Crystal record: SnGe2CO8 (Cmm2)

This crystal was modelled from SnGe2SiO8 (Cmm2; itself made from GeO2 by substitution) by replacing Si by C.

Method
We optimised the atoms and lattice with plane-wave PBEsol in VASP, keeping the symmetry. For comparison we relaxed it with the machine-learned potential PET-MAD-S 1.6.

Computing times, on virtual CPUs of a shared server
Method | k-points | One run
PBEsol (VASP) | 7×7×5 | 3.2 min on 1 CPU
PET-MAD-S 1.6 | n/a | under 1 s on 1 CPU
One run is the wall time to compute the 12-atom cell from scratch, at fixed geometry with those k-points, plus any analysis of its bands, orbitals and charges, which differs between methods.

The cell's proportions changed by 23% as it relaxed. A machine-learned potential finds that this structure, once disturbed, distorts and gains at least 198 meV per atom. The formation energy's elemental references include diamond-cubic C.

Properties
Property | PBEsol | PET-MAD-S 1.6
Band gap (eV) | 0.78 | n/a
Formation energy (eV/atom) | −1.220 | n/a
Volume per atom (Å³) | 9.68 | 10.11
Harmonic-mean electron mass (m_e) | 0.193 | n/a

In PBEsol the gap is indirect; the valence edge is mainly O p; the conduction edge is mainly O s, Ge s and Sn s.

Stability
At 0 K, PET-MAD-S 1.6 finds it unstable, with imaginary vibration at the zone centre (down to 665i cm⁻¹).

Structure
The crystal is orthorhombic (Cmm2). Its primitive cell in fractional coordinates:
a, b, c = 4.225, 4.225, 6.54 Å; α, β, γ = 90°, 90°, 95.99°
O 0.3032 0.3032 0.0405
O 0.1776 0.8224 0.2628
O 0.6968 0.6968 0.0405
O 0.8224 0.1776 0.2628
O 0.2581 0.2581 0.4802
O 0.1921 0.8079 0.7733
O 0.7419 0.7419 0.4802
O 0.8079 0.1921 0.7733
C 0 0 0.3762
Ge 0.5 0.5 0.2724
Ge 0 0 0.9765
Sn 0.5 0.5 0.7614

Sn has 6 O at 1.93 to 2.29 Å; C has 4 O at 1.34 to 1.61 Å.